Relaxed structures: Hf2GeSiO8

One point defect at a time was put into Hf2GeSiO8: Hf vacancy (site 1 of 2); Hf vacancy (site 2 of 2); Si-on-Hf antisite (site 2 of 2). The perfect cell has 24 atoms. Its lattice was held, and the atoms relaxed.

A neutral Hf vacancy (site 1 of 2) in Hf2GeSiO8 (I-4), 24-atom cell, spin-polarized, relaxed in PBE (VASP):
23
Lattice="-2.4096 2.4096 5.2798 2.4096 -2.4096 5.2798 4.8191 4.8191 0" pbc="T T T"
Ge 0 0 0.015
O 1.229 1.654 1.795
O 3.59 3.165 1.795
Hf 2.324 -0.069 2.626
Hf 2.495 4.888 2.626
O -0.868 1.356 3.386
O 5.687 3.463 3.386
O 3.95 1.142 3.479
O 0.869 3.678 3.479
O 1.857 1.21 4.323
O 2.962 3.609 4.323
Ge 2.41 2.41 5.65
O 3.974 1.654 6.082
O 0.845 3.166 6.082
O -1.184 1.545 6.272
O 6.003 3.274 6.272
O 1.524 1.116 7.064
O 3.295 3.703 7.064
Si 2.47 0.052 7.906
Si 2.349 4.767 7.906
O 0.822 1.312 9.683
O 3.997 3.507 9.683
Hf 2.41 2.41 10.539

A neutral Hf vacancy (site 2 of 2) in Hf2GeSiO8 (I-4), 24-atom cell, relaxed in PBE (VASP):
23
Lattice="-2.4096 2.4096 5.2798 2.4096 -2.4096 5.2798 4.8191 4.8191 0" pbc="T T T"
O 1.089 1.686 1.598
O 3.546 3.175 1.882
Hf 2.41 4.819 2.658
O -0.789 1.2 3.441
O 0.789 3.619 3.441
O 4.198 1.263 3.67
O 5.44 3.557 3.67
O 1.594 1.183 4.346
O 3.224 3.815 4.448
Hf 0.074 0.111 5.282
Ge 2.437 2.401 5.287
Ge 7.201 2.418 5.287
Hf -0.074 4.708 5.282
O -1.213 1.491 6.135
O 1.213 3.328 6.135
O 3.806 1.642 6.158
O 5.832 3.177 6.158
O 1.32 0.723 6.877
O 3.682 4.054 7.162
Si 2.41 0 7.888
Si 2.41 4.819 7.918
O 0.815 1.227 9.626
O 4.005 3.414 9.728

A neutral Si-on-Hf antisite (site 2 of 2) in Hf2GeSiO8 (I-4), 24-atom cell, relaxed in PBE (VASP):
24
Lattice="-2.4096 2.4096 5.2798 2.4096 -2.4096 5.2798 4.8191 4.8191 0" pbc="T T T"
O 3.619 3.212 1.787
O 1.383 1.42 2.028
Si 0.029 2.361 2.604
Si 4.814 2.439 2.635
Hf 2.439 4.775 2.617
Si 2.262 0.29 3.189
O 3.859 1.146 3.373
O -0.82 1.182 3.44
O 0.79 3.611 3.433
O 5.72 3.761 3.365
O 3.313 3.678 4.394
O 1.589 1.127 4.49
Ge 7.144 2.43 5.167
Hf 0.067 4.716 5.251
Hf -0.043 0.095 5.368
Ge 2.49 2.434 5.413
O -1.202 1.59 5.981
O 1.101 3.231 6.061
O 5.821 3.176 6.083
O 3.788 1.473 6.152
O 1.293 0.704 6.979
O 3.57 3.982 7.068
O 3.882 3.516 9.576
O 0.71 1.48 9.65
